Computed properties of Ca3CdS4 (Pmmm)

This crystal was derived from Mg3CdO4 (Pmmm) by replacing Mg by Ca, then replacing O by S.

HSE06: hybrid DFT (VASP), gave the structure
G0W0@r2SCAN: many-body GW (VASP), at the HSE06 geometry
r2SCAN: meta-GGA DFT (VASP), relaxed for itself
mBJ: DFT with a model potential (VASP), at the HSE06 geometry

Computing times, on virtual CPUs of a shared Intel Xeon server
Method | k-points | One run
HSE06 (VASP) | 4×3×2 | 5.1 min on 4 CPUs
r2SCAN (VASP) | 6×4×3 | 3.1 min on 1 CPU
mBJ (VASP) | 6×4×3 | 3.9 min on 1 CPU
r2SCANh (VASP) | 4×3×2 | 2.4 min on 6 CPUs
G0W0@r2SCAN (VASP) | 4×3×2 | 76 min on 16 CPUs
evGW0@r2SCAN (VASP) | 3×2×2 | 23 min on 16 CPUs
G0W0+BSE (VASP) | 6×5×3 | 15 min on 16 CPUs
One run is the wall time to compute the 8-atom cell from scratch, at fixed geometry with those k-points, plus any analysis of its bands, orbitals and charges, which differs between methods. Semilocal runs correct the energies, forces and stresses of HSE06 (VASP) for a coarse k-mesh, and a single run's time leaves them out. The time of a method with +BSE in its name includes its semilocal bands and screening, but not the run whose gap it borrows.

The G0W0@r2SCAN gap is rough, as its basis and k-mesh aren't fully converged. The formation energy's elemental references include the S8 molecule. Optical values are for the mean permittivity over polarisations, from direct transitions, broadened by 0.1 eV or more, and lack excitons, local fields and phonons. They have a k-mesh of their own (14×10×8), which can leave them a few per cent off. For G0W0@r2SCAN they come from the transitions of r2SCAN, all moved by the difference between the direct gaps, which can jump by a few tenths of an eV where that gap changes its k-point or its bands. For HSE06 they come from its own bands, often on a coarser mesh. The onset of absorption is not the band gap. In tests on known crystals, it was typically 23% too low in PBEsol and 8% too low in r2SCAN, but 9% too high with the hybrid HSE06. In tests on transparent crystals, the index at 589 nm was typically 11% too high in PBEsol and 6% too high in r2SCAN, and 3 or 4% off with the hybrid HSE06. The HSE06 k-mesh is coarse, which can put its gap about 0.05 eV off.

The crystal is orthorhombic (Pmmm). Its primitive cell in extended XYZ format, in Å:
8
Lattice="3.9979 0 0 0 5.6621 0 0 0 7.9493" pbc="T T T"
S 0 2.831 0
S 0 2.831 3.975
S 1.999 0 2.054
S 1.999 0 5.896
Ca 0 0 0
Ca 1.999 2.831 2.019
Ca 1.999 2.831 5.931
Cd 0 0 3.975

Ca has 6 S at 2.80 to 2.87 Å; Cd has 6 S at 2.77 to 2.83 Å.

Property | HSE06 | G0W0@r2SCAN | r2SCAN | mBJ
Band gap (eV) | 3.18 | 3.63 | 2.70 | 3.41
Formation energy (eV/atom) | −1.866 | n/a | −2.008 | n/a
Volume per atom (Å³) | 22.49 | n/a | 22.51 | n/a
Onset of strong absorption (10 per μm), in eV | 4.25 | 4.58 | 3.65 | 4.17
Reflectance at 589 nm (%) | 15.9 | 15.2 | 18.1 | 15.2
Refractive index at 589 nm | 2.32 | 2.28 | 2.48 | 2.28

In HSE06 the gap is nearly direct; the valence edge is mainly S p; the conduction edge is mainly Cd s and S s. The self-consistent evGW0@r2SCAN in the program VASP gives a band gap of 3.75 eV. Excitons were added by the Bethe-Salpeter equation (G0W0+BSE, in VASP), on r2SCAN bands moved rigidly to the gap of G0W0@r2SCAN. The equation's k-mesh and limited bands can put its refractive index 5% off, or 10% near the absorption edge. Too narrow a borrowed gap puts the excitons too low by as much, and an index too high. In G0W0+BSE, the mean refractive index at 589 nm is 2.50.